Relaxed structures: NbWSe3Te

In NbWSe3Te, one Nb atom in 4 was replaced by V, Ta or Bi. All runs used one cell of 24 atoms, in which the atoms and the lattice relaxed.

V substituting for Nb in NbWSe3Te (P3m1), 1 in 4, spin-polarized, relaxed in PBE+D3(BJ):
{"group": "P3m1", "cell": {"a": 6.742, "c": 13.025}, "sites": [["Nb", "3d", 0.5, 0, 0.2643], ["Se", "1a", 0, 0, 0.6175], ["Se", "1a", 0, 0, 0.8707], ["Se", "1c", "2/3", "1/3", 0.3923], ["Se", "3d", 0.0002, 0.5001, 0.871], ["Se", "3d", 0.1623, 0.3246, 0.3887], ["Se", "3d", 0.5, 0.0001, 0.6175], ["Te", "1c", "2/3", "1/3", 0.1115], ["Te", "3d", 0.163, 0.3261, 0.1139], ["V", "1a", 0, 0, 0.2655], ["W", "1c", "2/3", "1/3", 0.7442], ["W", "3d", 0.1667, 0.3334, 0.744]]}

Bi substituting for Nb in NbWSe3Te (P3m1), 1 in 4, relaxed in PBE+D3(BJ):
{"group": "P3m1", "cell": {"a": 6.773, "c": 13.417}, "sites": [["Bi", "1a", 0, 0, 0.2769], ["Nb", "3d", 0.0126, 0.5063, 0.2617], ["Se", "1a", 0, 0, 0.6213], ["Se", "1a", 0, 0, 0.8668], ["Se", "1c", "2/3", "1/3", 0.3819], ["Se", "3d", 0.1872, 0.3745, 0.4021], ["Se", "3d", 0.5003, 0.0006, 0.8671], ["Se", "3d", 0.5006, 0.0011, 0.6218], ["Te", "1c", "2/3", "1/3", 0.1197], ["Te", "3d", 0.1779, 0.3558, 0.0992], ["W", "1c", "2/3", "1/3", 0.7447], ["W", "3d", 0.1668, 0.3335, 0.7443]]}
